Relaxed structures: MnCo4In

One point defect at a time was put into MnCo4In: Mn vacancy; Co-on-Mn antisite; In vacancy. The perfect cell has 24 atoms. Its lattice was held, and the atoms relaxed.

MnCo4In (F-43m), spin-polarized, relaxed in r2SCAN:
{"group": "F-43m", "cell": {"a": 6.787}, "sites": [["Co", "16e", 0.1258, 0.1258, 0.6258], ["In", "4c", 0.25, 0.25, 0.25], ["Mn", "4a", 0, 0, 0]]}

MnCo4In (F-43m), spin-polarized, relaxed in PBEsol:
{"group": "F-43m", "cell": {"a": 6.669}, "sites": [["Co", "16e", 0.1255, 0.1255, 0.6255], ["In", "4c", 0.25, 0.25, 0.25], ["Mn", "4a", 0, 0, 0]]}

MnCo4In (F-43m), spin-polarized, relaxed in r2SCAN+rVV10:
{"group": "F-43m", "cell": {"a": 6.762}, "sites": [["Co", "16e", 0.1258, 0.1258, 0.6258], ["In", "4c", 0.25, 0.25, 0.25], ["Mn", "4a", 0, 0, 0]]}

A neutral Mn vacancy in MnCo4In (F-43m), 24-atom cell, spin-polarized, relaxed in r2SCAN:
{"group": "P-43m", "cell": {"a": 6.787}, "sites": [["Co", "4e", 0.3762, 0.3762, 0.6238], ["Co", "12i", 0.1286, 0.1286, 0.622], ["In", "4e", 0.2394, 0.2394, 0.2394], ["Mn", "3c", 0, 0.5, 0.5]]}

A neutral Mn vacancy in MnCo4In (F-43m), 24-atom cell, spin-polarized, relaxed in PBEsol:
{"group": "P-43m", "cell": {"a": 6.669}, "sites": [["Co", "4e", 0.376, 0.376, 0.624], ["Co", "12i", 0.1292, 0.1292, 0.6196], ["In", "4e", 0.2384, 0.2384, 0.2384], ["Mn", "3c", 0, 0.5, 0.5]]}

A neutral Mn vacancy in MnCo4In (F-43m), 24-atom cell, spin-polarized, relaxed in r2SCAN+rVV10:
{"group": "P-43m", "cell": {"a": 6.762}, "sites": [["Co", "4e", 0.3762, 0.3762, 0.6238], ["Co", "12i", 0.1285, 0.1285, 0.6222], ["In", "4e", 0.2395, 0.2395, 0.2395], ["Mn", "3c", 0, 0.5, 0.5]]}

A neutral Co-on-Mn antisite in MnCo4In (F-43m), 24-atom cell, spin-polarized, relaxed in r2SCAN:
{"group": "P-43m", "cell": {"a": 6.787}, "sites": [["Co", "1a", 0, 0, 0], ["Co", "4e", 0.3743, 0.3743, 0.6257], ["Co", "12i", 0.1253, 0.1253, 0.6266], ["In", "4e", 0.2479, 0.2479, 0.2479], ["Mn", "3c", 0, 0.5, 0.5]]}

A neutral Co-on-Mn antisite in MnCo4In (F-43m), 24-atom cell, spin-polarized, relaxed in PBEsol:
{"group": "P-43m", "cell": {"a": 6.669}, "sites": [["Co", "1a", 0, 0, 0], ["Co", "4e", 0.3746, 0.3746, 0.6254], ["Co", "12i", 0.1247, 0.1247, 0.6266], ["In", "4e", 0.2488, 0.2488, 0.2488], ["Mn", "3c", 0, 0.5, 0.5]]}

A neutral Co-on-Mn antisite in MnCo4In (F-43m), 24-atom cell, spin-polarized, relaxed in r2SCAN+rVV10:
{"group": "P-43m", "cell": {"a": 6.762}, "sites": [["Co", "1a", 0, 0, 0], ["Co", "4e", 0.3743, 0.3743, 0.6257], ["Co", "12i", 0.1253, 0.1253, 0.6266], ["In", "4e", 0.2479, 0.2479, 0.2479], ["Mn", "3c", 0, 0.5, 0.5]]}

A neutral In vacancy in MnCo4In (F-43m), 24-atom cell, spin-polarized, relaxed in r2SCAN:
{"group": "P-43m", "cell": {"a": 6.787}, "sites": [["Co", "4e", 0.1248, 0.1248, 0.8752], ["Co", "12i", 0.1272, 0.3774, 0.6226], ["In", "3d", 0, 0, 0.5], ["Mn", "4e", 0.2595, 0.2595, 0.2595]]}

A neutral In vacancy in MnCo4In (F-43m), 24-atom cell, spin-polarized, relaxed in PBEsol:
{"group": "P-43m", "cell": {"a": 6.669}, "sites": [["Co", "4e", 0.1251, 0.1251, 0.8749], ["Co", "12i", 0.129, 0.3778, 0.6222], ["In", "3d", 0, 0, 0.5], ["Mn", "4e", 0.2605, 0.2605, 0.2605]]}

A neutral In vacancy in MnCo4In (F-43m), 24-atom cell, spin-polarized, relaxed in r2SCAN+rVV10:
{"group": "P-43m", "cell": {"a": 6.762}, "sites": [["Co", "4e", 0.1248, 0.1248, 0.8752], ["Co", "12i", 0.1275, 0.3775, 0.6225], ["In", "3d", 0, 0, 0.5], ["Mn", "4e", 0.2593, 0.2593, 0.2593]]}
